Relaxed structures: Mo3Re

One point defect at a time was put into Mo3Re: Mo vacancy (next to 4 Mo and 4 Re); Mo vacancy (next to 8 Mo). The perfect cell has 32 atoms. Its lattice was held, and the atoms relaxed.

A neutral Mo vacancy (next to 4 Mo and 4 Re) in Mo3Re (P4/mmm), 32-atom cell, relaxed in r2SCAN (VASP):
{"group": "Immm", "cell": {"a": 8.881, "b": 8.881, "c": 12.543}, "sites": [["Mo", "2b", 0, 0.5, 0.5], ["Mo", "2c", 0, 0, 0.5], ["Mo", "2d", 0, 0.5, 0], ["Mo", "4i", 0, 0, 0.2464], ["Mo", "4j", 0, 0.5, 0.2506], ["Mo", "8k", 0.25, 0.25, 0.25], ["Mo", "8l", 0, 0.248, 0.3754], ["Mo", "8l", 0, 0.2484, 0.1247], ["Mo", "8n", 0.2473, 0.2455, 0], ["Re", "8m", 0.2487, 0, 0.3762], ["Re", "8m", 0.2491, 0.5, 0.3746]]}

A neutral Mo vacancy (next to 4 Mo and 4 Re) in Mo3Re (P4/mmm), 32-atom cell, relaxed in PBEsol (Quantum ESPRESSO):
{"group": "Immm", "cell": {"a": 8.814, "b": 8.814, "c": 12.452}, "sites": [["Mo", "2b", 0, 0.5, 0.5], ["Mo", "2c", 0, 0, 0.5], ["Mo", "2d", 0, 0.5, 0], ["Mo", "4i", 0, 0, 0.2465], ["Mo", "4j", 0, 0.5, 0.2506], ["Mo", "8k", 0.25, 0.25, 0.25], ["Mo", "8l", 0, 0.2478, 0.3755], ["Mo", "8l", 0, 0.248, 0.1245], ["Mo", "8n", 0.2473, 0.2458, 0], ["Re", "8m", 0.2484, 0, 0.3764], ["Re", "8m", 0.2499, 0.5, 0.3751]]}

A neutral Mo vacancy (next to 8 Mo) in Mo3Re (P4/mmm), 32-atom cell, relaxed in r2SCAN (VASP):
{"group": "I4/mmm", "cell": {"a": 8.881, "c": 12.543}, "sites": [["Mo", "2a", 0, 0, 0], ["Mo", "4c", 0, 0.5, 0], ["Mo", "4d", 0, 0.5, 0.25], ["Mo", "4e", 0, 0, 0.252], ["Mo", "16n", 0, 0.2491, 0.1246], ["Mo", "16n", 0, 0.2491, 0.3764], ["Re", "8f", 0.25, 0.25, 0.25], ["Re", "8h", 0.2474, 0.2474, 0.5]]}

A neutral Mo vacancy (next to 8 Mo) in Mo3Re (P4/mmm), 32-atom cell, relaxed in PBEsol (Quantum ESPRESSO):
{"group": "I4/mmm", "cell": {"a": 8.814, "c": 12.452}, "sites": [["Mo", "2a", 0, 0, 0], ["Mo", "4c", 0, 0.5, 0], ["Mo", "4d", 0, 0.5, 0.25], ["Mo", "4e", 0, 0, 0.252], ["Mo", "16n", 0, 0.2487, 0.3766], ["Mo", "16n", 0, 0.2489, 0.1245], ["Re", "8f", 0.25, 0.25, 0.25], ["Re", "8h", 0.2477, 0.2477, 0.5]]}
